Relaxed structures: HfTiSe4

Sheets with different numbers of (100) layers were taken from layered HfTiSe4, stacked as in the bulk. Indices refer to the conventional cell of the ordered crystal (C2/m). On the hexagonal axes of the simpler crystal in which Ti and Hf aren't told apart, (100) is of the type {0001}. Each sheet stands free in vacuum, and its atoms and in-plane lattice relaxed.

HfTiSe4 (C2/m), relaxed in rVV10:
{"group": "C2/m", "cell": {"a": 13.83, "b": 3.695, "c": 6.397, "beta": 117.44}, "sites": [["Hf", "2d", 0, 0.5, 0.5], ["Se", "4i", 0.1263, 0.5, 0.2833], ["Se", "4i", 0.1292, 0, 0.8049], ["Ti", "2a", 0, 0, 0]]}

A sheet of HfTiSe4 (C2/m), 1 layer, relaxed in r2SCAN+D3(BJ):
6
Lattice="6.3363 0 0 0 3.6622 0 0 0 16.1699" pbc="T T F"
Se 2.053 0 6.527
Se 5.341 1.831 6.569
Ti 0 0 8.085
Hf 3.168 1.831 8.085
Se 4.284 0 9.643
Se 0.995 1.831 9.601

A sheet of HfTiSe4 (C2/m), 1 layer, relaxed in rVV10:
6
Lattice="6.387 0 0 0 3.6913 0 0 0 16.1699" pbc="T T F"
Se 2.068 0 6.492
Se 5.383 1.846 6.537
Ti 0 0 8.085
Hf 3.194 1.846 8.085
Se 1.004 1.846 9.633
Se 4.319 0 9.678

A sheet of HfTiSe4 (C2/m), 2 layers, relaxed in r2SCAN+D3(BJ):
12
Lattice="6.3304 0 0 0 3.6591 0 0 0 22.3045" pbc="T T F"
Se 2.046 0 6.52
Se 5.346 1.83 6.572
Ti 6.32 0 8.105
Hf 3.161 1.83 8.065
Se 4.275 0 9.633
Se 1.005 1.83 9.606
Se 2.172 0 12.699
Se 5.233 1.83 12.672
Hf 0.016 0 14.239
Ti 3.188 1.83 14.199
Se 4.162 0 15.733
Se 1.131 1.83 15.784

A sheet of HfTiSe4 (C2/m), 2 layers, relaxed in rVV10:
12
Lattice="6.3887 0 0 0 3.6932 0 0 0 22.3045" pbc="T T F"
Se 2.063 0 6.473
Se 5.398 1.847 6.531
Hf 3.19 1.847 8.047
Ti 6.375 0 8.102
Se 1.019 1.847 9.63
Se 4.313 0 9.656
Se 5.282 1.847 12.649
Se 2.188 0 12.674
Ti 3.22 1.847 14.202
Hf 0.016 0 14.257
Se 4.197 0 15.773
Se 1.144 1.847 15.831

A sheet of HfTiSe4 (C2/m), 3 layers, relaxed in r2SCAN+D3(BJ):
18
Lattice="6.3285 0 0 0 3.658 0 0 0 28.439" pbc="T T F"
Se 2.045 0 6.524
Se 5.345 1.829 6.577
Ti 6.317 0 8.112
Hf 3.16 1.829 8.069
Se 4.273 0 9.637
Se 1.006 1.829 9.612
Se 2.181 0 12.702
Se 5.226 1.829 12.667
Hf 0.012 0 14.219
Ti 3.176 1.829 14.219
Se 4.172 0 15.737
Se 1.126 1.829 15.772
Se 2.079 0 18.802
Se 5.347 1.829 18.827
Ti 0.036 0 20.327
Hf 3.193 1.829 20.37
Se 4.307 0 21.915
Se 1.007 1.829 21.862

A sheet of HfTiSe4 (C2/m), 3 layers, relaxed in rVV10:
18
Lattice="6.3894 0 0 0 3.6938 0 0 0 28.439" pbc="T T F"
Se 2.063 0 6.464
Se 5.402 1.847 6.524
Hf 3.19 1.847 8.036
Ti 6.373 0 8.1
Se 4.313 0 9.647
Se 1.021 1.847 9.623
Se 5.276 1.847 12.631
Se 2.201 0 12.668
Hf 0.012 0 14.219
Ti 3.207 1.847 14.219
Se 4.213 0 15.771
Se 1.138 1.847 15.808
Se 2.101 0 18.792
Se 5.392 1.847 18.816
Ti 0.041 0 20.339
Hf 3.224 1.847 20.403
Se 1.012 1.847 21.915
Se 4.351 0 21.975
